Relaxed structures: ZrTi3O8

One point defect at a time was put into ZrTi3O8: Zr-on-Ti antisite (site 1 of 2); Zr vacancy. The perfect cell has 48 atoms. Its lattice was held, and the atoms relaxed.

ZrTi3O8 (Cmmm), relaxed in LDA:
{"group": "Cmmm", "cell": {"a": 6.494, "b": 6.549, "c": 6.003}, "sites": [["O", "4i", 0, 0.1856, 0], ["O", "4j", 0, 0.195, 0.5], ["O", "8o", 0.2008, 0.5, 0.2657], ["Ti", "2c", 0, 0.5, 0.5], ["Ti", "4k", 0, 0, 0.2558], ["Zr", "2b", 0, 0.5, 0]]}

A neutral Zr-on-Ti antisite (site 1 of 2) in ZrTi3O8 (Cmmm), 48-atom cell, relaxed in LDA:
{"group": "Fmm2", "cell": {"a": 12.989, "b": 13.097, "c": 12.005}, "sites": [["O", "8c", 0, 0.0928, 0.501], ["O", "8c", 0, 0.0955, 0.9898], ["O", "8c", 0, 0.0981, 0.7478], ["O", "8c", 0, 0.1007, 0.2591], ["O", "8d", 0.1476, 0, 0.6331], ["O", "8d", 0.1493, 0, 0.3646], ["O", "8d", 0.1502, 0, 0.8684], ["O", "8d", 0.1563, 0, 0.1313], ["O", "16e", 0.1, 0.2469, 0.1322], ["O", "16e", 0.1012, 0.2491, 0.8669], ["O", "16e", 0.2476, 0.1571, 0.5], ["O", "16e", 0.2488, 0.1524, 0.7493], ["Ti", "4a", 0, 0, 0.3756], ["Ti", "4a", 0, 0, 0.6289], ["Ti", "4a", 0, 0, 0.8683], ["Ti", "8b", 0.25, 0.25, 0.1328], ["Ti", "8b", 0.25, 0.25, 0.3771], ["Ti", "8c", 0, 0.2494, 0.2503], ["Ti", "8d", 0.2471, 0, 0.7503], ["Zr", "4a", 0, 0, 0.126], ["Zr", "8c", 0, 0.2486, 0.4993], ["Zr", "8d", 0.2452, 0, 0.4989]]}

A neutral Zr vacancy in ZrTi3O8 (Cmmm), 48-atom cell, spin-polarized, relaxed in LDA:
{"group": "Fmmm", "cell": {"a": 12.005, "b": 12.989, "c": 13.097}, "sites": [["O", "8i", 0, 0, 0.1575], ["O", "8i", 0, 0, 0.3427], ["O", "16j", 0.25, 0.25, 0.099], ["O", "16m", 0, 0.248, 0.0937], ["O", "16n", 0.2492, 0, 0.3491], ["O", "16o", 0.1329, 0.101, 0], ["O", "16o", 0.1434, 0.1102, 0.5], ["O", "32p", 0.1334, 0.1498, 0.2513], ["Ti", "8f", 0.25, 0.25, 0.25], ["Ti", "8g", 0.2395, 0, 0.5], ["Ti", "16n", 0.1224, 0, 0.2599], ["Ti", "16o", 0.1243, 0.2479, 0], ["Zr", "4a", 0, 0, 0], ["Zr", "8c", 0, 0.25, 0.25]]}
